Relaxed structures: Hf2ZrBC2

In Hf2ZrBC2, one Zr atom in 4 was replaced by Ti, Nb or Ta. All runs used one cell of 24 atoms, in which the atoms and the lattice relaxed.

Ti substituting for Zr in Hf2ZrBC2 (P3m1), 1 in 4, relaxed in PBE (VASP):
{"group": "P3m1", "cell": {"a": 6.59, "c": 8.281}, "sites": [["B", "1b", "1/3", "2/3", 0.8301], ["B", "3d", 0.3212, 0.1606, 0.8357], ["C", "1a", 0, 0, 0.496], ["C", "1c", "2/3", "1/3", 0.1725], ["C", "3d", 0.1635, 0.3271, 0.1695], ["C", "3d", 0.5001, 0.0001, 0.4961], ["Hf", "1b", "1/3", "2/3", 0.3324], ["Hf", "1c", "2/3", "1/3", 0.6566], ["Hf", "3d", 0.1667, 0.3333, 0.6523], ["Hf", "3d", 0.3327, 0.1664, 0.3328], ["Ti", "1a", 0, 0, 0.0186], ["Zr", "3d", 0, 0.5, 0.0116]]}

Nb substituting for Zr in Hf2ZrBC2 (P3m1), 1 in 4, relaxed in PBE (VASP):
{"group": "P3m1", "cell": {"a": 6.601, "c": 8.27}, "sites": [["B", "1b", "1/3", "2/3", 0.8302], ["B", "3d", 0.3248, 0.1624, 0.8348], ["C", "1a", 0, 0, 0.4963], ["C", "1c", "2/3", "1/3", 0.1731], ["C", "3d", 0.0003, 0.5001, 0.4961], ["C", "3d", 0.1639, 0.3278, 0.1697], ["Hf", "1b", "1/3", "2/3", 0.3332], ["Hf", "1c", "2/3", "1/3", 0.6569], ["Hf", "3d", 0.1667, 0.3335, 0.6539], ["Hf", "3d", 0.3331, 0.1665, 0.3338], ["Nb", "1a", 0, 0, 0.0115], ["Zr", "3d", 0.5001, 0.0002, 0.0112]]}

Ta substituting for Zr in Hf2ZrBC2 (P3m1), 1 in 4, relaxed in PBE (VASP):
{"group": "P3m1", "cell": {"a": 6.598, "c": 8.269}, "sites": [["B", "1b", "1/3", "2/3", 0.8301], ["B", "3d", 0.3242, 0.1621, 0.8351], ["C", "1a", 0, 0, 0.4964], ["C", "1c", "2/3", "1/3", 0.1731], ["C", "3d", 0.0004, 0.5002, 0.496], ["C", "3d", 0.1632, 0.3264, 0.1692], ["Hf", "1b", "1/3", "2/3", 0.3327], ["Hf", "1c", "2/3", "1/3", 0.6577], ["Hf", "3d", 0.1667, 0.3335, 0.6539], ["Hf", "3d", 0.3333, 0.1667, 0.3341], ["Ta", "1a", 0, 0, 0.0127], ["Zr", "3d", 0.5002, 0.0005, 0.0108]]}
